Computed properties of Na3SbSe2S2 (Fmm2)

This crystal was derived from Na3SbS4 (I-43m) by replacing 50% of the S by Se in an ordered pattern.

The geometry is from PBE (our DFT code, 420 eV cutoff) under symmetry constraints. Single-point runs followed with G0W0@PBEsol (VASP). Values from the machine-learned potential PET-OMat-S and r2SCAN (our DFT code) follow a separate relaxation.

Computing times, on virtual CPUs of a shared Intel Xeon (Granite Rapids) server
Method | k-points | One run
PBE (our DFT code) | 5×5×5 | 71 s on 1 CPU
r2SCAN (our DFT code) | 5×5×5 | 36 s on 1 CPU
PBE0 (VASP) | 3×3×3 | not given
G0W0@PBEsol (VASP) | 2×2×2 | not given
PET-OMat-S | n/a | under 1 s on 1 CPU
One run is the wall time to compute the 8-atom cell from scratch, at fixed geometry with those k-points, plus any analysis of its bands, orbitals and charges, which differs between methods.

The G0W0@PBEsol gap is rough, as its k-mesh is coarse. The formation energy's elemental references include the S8 molecule.

The crystal is orthorhombic, Fmm2 (No. 42), with a = 9.941 Å, b = 10.887 Å, c = 7.649 Å. Its sites are Na 8b (1/4, 1/4, 0.437), 4a (0, 0, 0.532); Se 8c (0, 0.1950, 0.199); S 8d (0.309, 0, 0.337); Sb 4a (0, 0, 0.021).

At 0 K, PBE finds no imaginary vibration at the zone centre, though PET-OMat-S finds it unstable, with imaginary vibration in a supercell of 64 atoms (down to 35i cm⁻¹).

Property | Method and value
Band gap (eV) | PBE gives 1.38, G0W0@PBEsol gives 2.66, r2SCAN gives 1.87
Formation energy (eV/atom) | PBE gives −0.753, PET-OMat-S gives −0.755
Volume per atom (Å³) | PBE gives 25.87, PET-OMat-S gives 25.83, r2SCAN gives 25.08
Mean static permittivity | PBE gives 16.3, r2SCAN gives 13.8
Bulk modulus (GPa) | PBE gives 17, PET-OMat-S gives 17
Harmonic-mean electron mass (m_e) | PBE gives 0.762
Harmonic-mean hole mass (m_e) | PBE gives 0.84

In PBE the gap is direct; the valence edge is mainly Se p; the conduction edge is mainly Se p, Sb s and S p.

A sample of this composition has been made, with a cell that fits I-43m (Xiong et al., 2018).